Relaxed structures: NaNO2

Biaxial strain was applied to NaNO2 in the (010) plane. Positive strain is tensile. The atoms and the rest of the lattice relaxed, so that the only stress is the imposed one.

NaNO2 (Imm2), -1% biaxial strain in the (010) plane, relaxed in r2SCAN (VASP) (doubtful):
{"group": "Imm2", "cell": {"a": 3.423, "b": 5.41, "c": 5.442}, "sites": [["N", "2a", 0, 0, 0.1254], ["Na", "2a", 0, 0, 0.5874], ["O", "4d", 0, 0.1963, 0.9991]]}

NaNO2 (Imm2), -1% biaxial strain in the (010) plane, relaxed in PBEsol (VASP):
{"group": "Imm2", "cell": {"a": 3.512, "b": 5.446, "c": 5.466}, "sites": [["N", "2a", 0, 0, 0.1254], ["Na", "2a", 0, 0, 0.586], ["O", "4d", 0, 0.1955, 0.9998]]}

NaNO2 (Imm2), -1% biaxial strain in the (010) plane, relaxed in LDA (SIESTA):
{"group": "Imm2", "cell": {"a": 3.333, "b": 5.365, "c": 5.31}, "sites": [["N", "2a", 0, 0, 0.128], ["Na", "2a", 0, 0, 0.5889], ["O", "4d", 0, 0.1985, 0.9971]]}

NaNO2 (Imm2), -0.5% biaxial strain in the (010) plane, relaxed in r2SCAN (VASP) (doubtful):
{"group": "Imm2", "cell": {"a": 3.44, "b": 5.397, "c": 5.47}, "sites": [["N", "2a", 0, 0, 0.125], ["Na", "2a", 0, 0, 0.5875], ["O", "4d", 0, 0.1968, 0.9993]]}

NaNO2 (Imm2), -0.5% biaxial strain in the (010) plane, relaxed in PBEsol (VASP):
{"group": "Imm2", "cell": {"a": 3.529, "b": 5.432, "c": 5.494}, "sites": [["N", "2a", 0, 0, 0.125], ["Na", "2a", 0, 0, 0.586], ["O", "4d", 0, 0.1959, 0]]}

NaNO2 (Imm2), -0.5% biaxial strain in the (010) plane, relaxed in LDA (SIESTA):
{"group": "Imm2", "cell": {"a": 3.35, "b": 5.351, "c": 5.337}, "sites": [["N", "2a", 0, 0, 0.1276], ["Na", "2a", 0, 0, 0.589], ["O", "4d", 0, 0.1991, 0.9972]]}

NaNO2 (Imm2), +0.5% biaxial strain in the (010) plane, relaxed in r2SCAN (VASP) (doubtful):
{"group": "Imm2", "cell": {"a": 3.474, "b": 5.37, "c": 5.525}, "sites": [["N", "2a", 0, 0, 0.1238], ["Na", "2a", 0, 0, 0.5889], ["O", "4d", 0, 0.1979, 0.9992]]}

NaNO2 (Imm2), +0.5% biaxial strain in the (010) plane, relaxed in PBEsol (VASP):
{"group": "Imm2", "cell": {"a": 3.565, "b": 5.404, "c": 5.549}, "sites": [["N", "2a", 0, 0, 0.1242], ["Na", "2a", 0, 0, 0.5861], ["O", "4d", 0, 0.197, 0.0004]]}

NaNO2 (Imm2), +0.5% biaxial strain in the (010) plane, relaxed in LDA (SIESTA):
{"group": "Imm2", "cell": {"a": 3.384, "b": 5.321, "c": 5.391}, "sites": [["N", "2a", 0, 0, 0.1268], ["Na", "2a", 0, 0, 0.5892], ["O", "4d", 0, 0.2002, 0.9976]]}

NaNO2 (Imm2), +1% biaxial strain in the (010) plane, relaxed in r2SCAN (VASP) (doubtful):
{"group": "Imm2", "cell": {"a": 3.492, "b": 5.358, "c": 5.552}, "sites": [["N", "2a", 0, 0, 0.1233], ["Na", "2a", 0, 0, 0.5892], ["O", "4d", 0, 0.1983, 0.9993]]}

NaNO2 (Imm2), +1% biaxial strain in the (010) plane, relaxed in PBEsol (VASP):
{"group": "Imm2", "cell": {"a": 3.583, "b": 5.391, "c": 5.577}, "sites": [["N", "2a", 0, 0, 0.1238], ["Na", "2a", 0, 0, 0.5861], ["O", "4d", 0, 0.1975, 0.0006]]}

NaNO2 (Imm2), +1% biaxial strain in the (010) plane, relaxed in LDA (SIESTA):
{"group": "Imm2", "cell": {"a": 3.401, "b": 5.307, "c": 5.417}, "sites": [["N", "2a", 0, 0, 0.1264], ["Na", "2a", 0, 0, 0.5893], ["O", "4d", 0, 0.2007, 0.9977]]}

NaNO2 (Imm2), +1% biaxial strain in the (010) plane, other dimensions held, relaxed in r2SCAN (VASP) (doubtful):
{"group": "Imm2", "cell": {"a": 3.492, "b": 5.383, "c": 5.552}, "sites": [["N", "2a", 0, 0, 0.1232], ["Na", "2a", 0, 0, 0.5894], ["O", "4d", 0, 0.1975, 0.9992]]}

NaNO2 (Imm2), +1% biaxial strain in the (010) plane, other dimensions held, relaxed in PBEsol (VASP):
{"group": "Imm2", "cell": {"a": 3.583, "b": 5.418, "c": 5.577}, "sites": [["N", "2a", 0, 0, 0.1238], ["Na", "2a", 0, 0, 0.586], ["O", "4d", 0, 0.1965, 0.0007]]}

NaNO2 (Imm2), +1% biaxial strain in the (010) plane, other dimensions held, relaxed in LDA (SIESTA):
{"group": "Imm2", "cell": {"a": 3.401, "b": 5.337, "c": 5.417}, "sites": [["N", "2a", 0, 0, 0.1264], ["Na", "2a", 0, 0, 0.589], ["O", "4d", 0, 0.1997, 0.9979]]}
